Dy2Fe2AlGe4 (Cmce)

The starting structure is that of Sm2Al3Ge4 (Cmce), with Sm replaced by Dy, and the Al on one of its sites replaced by Fe.

Method
VASP relaxed the atoms and the lattice in PBE, with PBE PAW potentials (Al, Fe_pv, Ge_d, Dy_3), a 520 eV cutoff, Gaussian smearing of 0.1 eV and 5×5×4 k-points along the computed cell's own vectors. The spins are collinear and spin–orbit coupling is left out, so no moment has an orbital part. An atom's moment is the part within a sphere round it, so the atoms' moments needn't add up to the cell's. In a test, such moments on V to Ni lay typically 0.2 to 0.4 μB from measured ordered moments. In a test, a search of spin orders like the one below ended with antiparallel spins for three in four known antiferromagnets, and with parallel ones for seven in eight ferromagnets.

Computing times, on virtual CPUs of a shared Intel Xeon server
Method | k-points | Work | Runs | Total CPU time
PBE (VASP) | 5×5×4 | 1 cell of 18 atoms, relaxed | 9 | 9.1 h
A total includes any relaxation, mostly from another method's geometry, and further runs for band edges, spin states, other properties or references, whose cells and meshes can differ.

The 4f electrons of Dy are frozen in the core, as in Dy³⁺, so no computed moment includes theirs. By Hund's rules the free ion has 10 μB, from spin and orbit together, and a crystal's field can lower that. The PBE formation energy is against the pure elements, each relaxed by the same method, and has no fitted corrections. In a test on known compounds, such values lay typically 0.05 eV per atom from measured enthalpies, and over 0.18 in one case of ten. It doesn't show whether the crystal is stable against other compounds.

Structure
The crystal is orthorhombic (Cmce). Its 18-atom cell in POSCAR format:
Dy2Fe2AlGe4
1.0
2.7626 -7.5565 0
2.7626 7.5565 0
0 0 7.4898
Al Fe Ge Dy
2 4 8 4
Direct
0 0 0
0.5 0.5 0.5
0.0291 0.4709 0.25
0.4709 0.0291 0.75
0.9709 0.5291 0.75
0.5291 0.9709 0.25
0.1881 0.3119 0.25
0.3119 0.1881 0.75
0.8119 0.6881 0.75
0.6881 0.8119 0.25
0.1932 0.8068 0.0347
0.8068 0.1932 0.9653
0.3068 0.6932 0.5347
0.6932 0.3068 0.4653
0.1122 0.8878 0.4077
0.8878 0.1122 0.5923
0.3878 0.6122 0.9077
0.6122 0.3878 0.0923

Spin moments in μB, without the 4f electrons of Dy, in the same order of atoms:
PBE: 0.00 0.00 1.71 −1.71 −1.71 1.71 −0.01 0.01 0.01 −0.01 0.00 0.00 0.00 0.00 −0.02 0.02 0.02 −0.02

Results
Net spin moment of the 18-atom cell, without the 4f electrons of Dy: PBE gives 0.00 μB
Formation energy: PBE gives −0.428 eV/atom
Volume: PBE gives 17.37 Å³ per atom

In PBE the state given has antiparallel spins that cancel, and no gap or one of under 0.1 eV. Its spins started with sizes of 3 μB on Fe. The crystal was first relaxed from a start with parallel spins, and two other patterns of signs were then tried at that geometry. The lower lay 18 meV per atom of Fe below the first state, so it was relaxed in its turn and is the one given. The first had parallel spins, with a net moment of 5.39 μB for this cell. An order that wasn't tried may lie lower. The relaxation kept the symmetry of the atoms and their starting spins. Any distortions of under 0.02 Å were then averaged out.